Relaxed structures: GdFePt

Biaxial strain was applied to GdFePt in the (001) plane. Positive strain is tensile. Indices refer to the conventional cell of the ordered crystal (Imma). The atoms and the rest of the lattice relaxed, so that the only stress is the imposed one.

GdFePt (Imma), -1.2% biaxial strain in the (001) plane, spin-polarized, relaxed in PBE (VASP):
{"group": "Imma", "cell": {"a": 5.026, "b": 5.504, "c": 7.678}, "sites": [["Fe", "4c", 0.25, 0.25, 0.25], ["Gd", "4e", 0, 0.25, 0.879], ["Pt", "4b", 0, 0, 0.5]]}

GdFePt (Imma), +1.2% biaxial strain in the (001) plane, spin-polarized, relaxed in PBE (VASP):
{"group": "Imma", "cell": {"a": 5.148, "b": 5.638, "c": 7.496}, "sites": [["Fe", "4d", 0.25, 0.25, 0.75], ["Gd", "4e", 0, 0.25, 0.1198], ["Pt", "4b", 0, 0, 0.5]]}

GdFePt (Imma), +2.4% biaxial strain in the (001) plane, spin-polarized, relaxed in PBE (VASP):
{"group": "Imma", "cell": {"a": 5.209, "b": 5.704, "c": 7.397}, "sites": [["Fe", "4d", 0.25, 0.25, 0.75], ["Gd", "4e", 0, 0.25, 0.1193], ["Pt", "4b", 0, 0, 0.5]]}

GdFePt (Imma), +2.4% biaxial strain in the (001) plane, other dimensions held, spin-polarized, relaxed in PBE (VASP):
{"group": "Imma", "cell": {"a": 5.209, "b": 5.704, "c": 7.588}, "sites": [["Fe", "4d", 0.25, 0.25, 0.75], ["Gd", "4e", 0, 0.25, 0.1195], ["Pt", "4b", 0, 0, 0.5]]}
